Relaxed structures: Sn2SSe3

The amount of Cl in Sn2SSe3 was varied, by putting it in place of one Se atom (site 3 of 3) in cells of 36 and 12 atoms. In each cell the atoms and the lattice relaxed.

Sn2SSe3 (P-3m1), relaxed in PBE+D3(BJ) (VASP):
{"group": "P-3m1", "cell": {"a": 3.798, "c": 23.817}, "sites": [["S", "2d", "1/3", "2/3", 0.3114], ["Se", "2d", "1/3", "2/3", 0.06], ["Se", "2d", "1/3", "2/3", 0.5608], ["Se", "2d", "1/3", "2/3", 0.8051], ["Sn", "2c", 0, 0, 0.1276], ["Sn", "2c", 0, 0, 0.372]]}

Cl substituting for Se (site 3 of 3) in Sn2SSe3 (P-3m1), 5.56% Cl, spin-polarized, relaxed in PBE+D3(BJ) (VASP):
{"group": "P31m", "cell": {"a": 6.592, "c": 23.826}, "sites": [["Cl", "1a", 0, 0, 0.8122], ["S", "1a", 0, 0, 0.0652], ["S", "2b", "1/3", "2/3", 0.0651], ["S", "3c", 0, 0.6813, 0.6867], ["Se", "1a", 0, 0, 0.3151], ["Se", "1a", 0, 0, 0.5688], ["Se", "2b", "1/3", "2/3", 0.3151], ["Se", "2b", "1/3", "2/3", 0.5696], ["Se", "2b", "1/3", "2/3", 0.8163], ["Se", "3c", 0, 0.6663, 0.4344], ["Se", "3c", 0, 0.6667, 0.1804], ["Se", "3c", 0, 0.6676, 0.9375], ["Sn", "3c", 0, 0.3334, 0.2477], ["Sn", "3c", 0, 0.3335, 0.0047], ["Sn", "3c", 0, 0.3335, 0.5018], ["Sn", "3c", 0, 0.3497, 0.7453]]}

Cl substituting for Se (site 3 of 3) in Sn2SSe3 (P-3m1), 16.7% Cl, relaxed in PBE+D3(BJ) (VASP):
12
Lattice="1.9106 -3.3093 0 -3.8212 0 0 0 0 -23.6361" pbc="T T T"
Se 0 -2.206 -22.182
Cl 0 0 -19.282
Sn -1.911 -1.103 -17.485
S 0 -2.206 -16.079
Se 0 0 -13.5
Sn -1.911 -1.103 -11.883
Se 0 -2.206 -10.282
Se 0 0 -7.492
Sn -1.911 -1.103 -5.887
Se 0 -2.206 -4.293
S 0 0 -1.574
Sn -1.911 -1.103 -0.134
